Relaxed structures: Co2Pt5Ni3

Films of Co2Pt5Ni3 with (100) faces were cut to different thicknesses. Each has the bulk's composition, and bare surfaces. Indices refer to the conventional cell of the ordered crystal (C2/m). On the tetragonal axes of the simpler crystal in which Co and Ni aren't told apart, (100) is of the type {114}. The in-plane lattice was held at the bulk's, and all atoms relaxed.

Co2Pt5Ni3 (C2/m), spin-polarized, relaxed in r2SCAN:
{"group": "C2/m", "cell": {"a": 8.188, "b": 3.826, "c": 8.458, "beta": 92.63}, "sites": [["Co", "4i", 0.1006, 0.5, 0.8004], ["Ni", "2a", 0, 0, 0], ["Ni", "4i", 0.1987, 0, 0.5995], ["Pt", "2d", 0, 0.5, 0.5], ["Pt", "4i", 0.1, 0, 0.3], ["Pt", "4i", 0.1998, 0.5, 0.1]]}

The (100) surface of Co2Pt5Ni3 (C2/m), 4.1 Å film, spin-polarized, relaxed in PBEsol:
10
Lattice="8.3763 0 0 0 3.783 0 0 0 16.2598" pbc="T T F"
Pt 0.782 0 6.579
Ni 5.272 1.892 6.738
Pt 2.596 1.892 7.225
Co 6.836 0 7.445
Pt 4.341 0 8.13
Ni 0.153 1.892 8.13
Co 1.846 0 8.815
Pt 6.085 1.892 9.035
Ni 3.41 1.892 9.522
Pt 7.9 0 9.681

The (100) surface of Co2Pt5Ni3 (C2/m), 4.1 Å film, spin-polarized, relaxed in r2SCAN:
10
Lattice="8.4582 0 0 0 3.8262 0 0 0 16.2598" pbc="T T F"
Pt 0.783 0 6.57
Ni 5.272 1.913 6.723
Pt 2.624 1.913 7.257
Co 6.898 0 7.395
Pt 4.383 0 8.13
Ni 0.154 1.913 8.13
Co 1.869 0 8.865
Pt 6.143 1.913 9.003
Ni 3.494 1.913 9.537
Pt 7.984 0 9.69

The (100) surface of Co2Pt5Ni3 (C2/m), 8.1 Å film, spin-polarized, relaxed in PBEsol:
20
Lattice="8.3763 0 0 0 3.783 0 0 0 20.3322" pbc="T T F"
Pt 0.831 0 6.63
Ni 5.23 1.892 6.676
Pt 2.599 1.892 7.313
Co 6.843 0 7.371
Pt 4.331 0 8.064
Ni 0.105 1.892 8.087
Co 1.886 0 8.924
Pt 6.057 1.892 8.979
Ni 3.563 1.892 9.731
Pt 7.761 0 9.783
Pt 1.074 1.892 10.549
Ni 5.272 0 10.601
Pt 2.778 0 11.354
Co 6.949 1.892 11.408
Ni 0.353 0 12.245
Pt 4.504 1.892 12.268
Pt 6.236 0 13.019
Co 1.991 1.892 12.961
Ni 3.605 0 13.657
Pt 8.003 1.892 13.702

The (100) surface of Co2Pt5Ni3 (C2/m), 8.1 Å film, spin-polarized, relaxed in r2SCAN:
20
Lattice="8.4582 0 0 0 3.8262 0 0 0 20.3322" pbc="T T F"
Pt 0.823 0 6.579
Ni 5.224 1.913 6.666
Co 6.898 0 7.286
Pt 2.631 1.913 7.29
Pt 4.368 0 8.102
Ni 0.134 1.913 8.066
Co 1.875 0 8.879
Pt 6.125 1.913 8.951
Pt 7.853 0 9.738
Ni 3.584 1.913 9.729
Ni 5.337 0 10.604
Pt 1.068 1.913 10.594
Pt 2.796 0 11.381
Co 7.046 1.913 11.454
Pt 4.553 1.913 12.23
Ni 0.329 0 12.266
Pt 6.29 0 13.042
Co 2.023 1.913 13.046
Ni 3.697 0 13.666
Pt 8.098 1.913 13.754

The (100) surface of Co2Pt5Ni3 (C2/m), 12.2 Å film, spin-polarized, relaxed in PBEsol:
30
Lattice="8.3763 0 0 0 3.783 0 0 0 24.4047" pbc="T T F"
Pt 0.839 0 6.641
Ni 5.218 1.892 6.665
Pt 2.6 1.892 7.309
Co 6.843 0 7.363
Pt 4.327 0 8.049
Ni 0.101 1.892 8.092
Co 1.887 0 8.946
Pt 6.055 1.892 8.968
Ni 3.565 1.892 9.732
Pt 7.765 0 9.778
Ni 5.271 0 10.579
Pt 1.088 1.892 10.563
Pt 2.787 0 11.383
Co 6.982 1.892 11.402
Ni 0.306 0 12.202
Pt 4.494 1.892 12.202
Pt 6.2 0 13.022
Co 2.005 1.892 13.003
Ni 3.717 0 13.825
Pt 7.899 1.892 13.842
Pt 1.222 0 14.627
Ni 5.422 1.892 14.672
Pt 2.932 1.892 15.437
Co 7.101 0 15.459
Ni 0.51 1.892 16.313
Pt 4.66 0 16.355
Co 2.144 0 17.041
Pt 6.388 1.892 17.096
Ni 3.77 1.892 17.74
Pt 8.148 0 17.763

The (100) surface of Co2Pt5Ni3 (C2/m), 12.2 Å film, spin-polarized, relaxed in r2SCAN:
30
Lattice="8.4582 0 0 0 3.8262 0 0 0 24.4047" pbc="T T F"
Pt 0.812 0 6.58
Ni 5.206 1.913 6.619
Co 6.889 0 7.271
Pt 2.6 1.913 7.291
Pt 4.348 0 8.038
Ni 0.135 1.913 8.078
Co 1.875 0 8.899
Pt 6.099 1.913 8.913
Ni 3.583 1.913 9.717
Pt 7.817 0 9.752
Ni 5.301 0 10.564
Pt 1.075 1.913 10.59
Pt 2.821 0 11.372
Co 7.04 1.913 11.391
Ni 0.309 0 12.202
Pt 4.538 1.913 12.202
Pt 6.254 0 13.033
Co 2.036 1.913 13.014
Ni 3.775 0 13.841
Pt 8.001 1.913 13.814
Pt 1.258 0 14.653
Ni 5.493 1.913 14.688
Co 7.2 0 15.506
Pt 2.976 1.913 15.492
Ni 0.482 1.913 16.327
Pt 4.728 0 16.367
Co 2.186 0 17.133
Pt 6.475 1.913 17.114
Pt 8.264 0 17.825
Ni 3.869 1.913 17.786

The (100) surface of Co2Pt5Ni3 (C2/m), 16.3 Å film, spin-polarized, relaxed in PBEsol:
40
Lattice="8.3763 0 0 0 3.783 0 0 0 28.4771" pbc="T T F"
Pt 0.836 0 6.641
Ni 5.226 1.892 6.668
Pt 2.6 1.892 7.314
Co 6.848 0 7.367
Pt 4.331 0 8.05
Ni 0.109 1.892 8.096
Co 1.886 0 8.942
Pt 6.057 1.892 8.969
Ni 3.561 1.892 9.727
Pt 7.768 0 9.779
Ni 5.271 0 10.58
Pt 1.089 1.892 10.572
Pt 2.786 0 11.383
Co 6.981 1.892 11.398
Ni 0.303 0 12.204
Pt 4.493 1.892 12.19
Pt 6.203 0 13.017
Co 2.014 1.892 13.02
Ni 3.715 0 13.823
Pt 7.906 1.892 13.839
Pt 1.234 0 14.638
Ni 5.425 1.892 14.654
Co 7.127 0 15.457
Pt 2.938 1.892 15.46
Pt 4.647 0 16.287
Ni 0.461 1.892 16.274
Co 2.159 0 17.079
Pt 6.354 1.892 17.094
Pt 8.051 0 17.905
Ni 3.869 1.892 17.898
Ni 5.579 0 18.75
Pt 1.372 1.892 18.699
Pt 3.083 0 19.508
Co 7.254 1.892 19.535
Ni 0.655 0 20.381
Pt 4.809 1.892 20.427
Co 2.293 1.892 21.11
Pt 6.54 0 21.163
Ni 3.915 0 21.809
Pt 8.304 1.892 21.836

The (100) surface of Co2Pt5Ni3 (C2/m), 16.3 Å film, spin-polarized, relaxed in r2SCAN:
40
Lattice="8.4582 0 0 0 3.8262 0 0 0 28.4771" pbc="T T F"
Pt 0.799 0 6.575
Ni 5.19 1.913 6.616
Co 6.873 0 7.262
Pt 2.588 1.913 7.281
Pt 4.333 0 8.036
Ni 0.122 1.913 8.071
Co 1.857 0 8.895
Pt 6.087 1.913 8.906
Pt 7.805 0 9.744
Ni 3.565 1.913 9.705
Ni 5.289 0 10.555
Pt 1.058 1.913 10.585
Pt 2.798 0 11.365
Co 7.031 1.913 11.384
Ni 0.288 0 12.2
Pt 4.519 1.913 12.172
Pt 6.242 0 13.013
Co 2.029 1.913 13.018
Ni 3.756 0 13.819
Pt 7.98 1.913 13.831
Pt 1.25 0 14.646
Ni 5.474 1.913 14.658
Co 7.201 0 15.459
Pt 2.988 1.913 15.464
Pt 4.71 0 16.305
Ni 0.483 1.913 16.278
Co 2.198 0 17.093
Pt 6.431 1.913 17.112
Pt 8.171 0 17.892
Ni 3.941 1.913 17.922
Pt 1.425 1.913 18.733
Ni 5.664 0 18.773
Pt 3.142 0 19.571
Co 7.373 1.913 19.582
Ni 0.65 0 20.406
Pt 4.896 1.913 20.441
Pt 6.641 0 21.196
Co 2.357 1.913 21.215
Ni 4.04 0 21.861
Pt 8.43 1.913 21.902
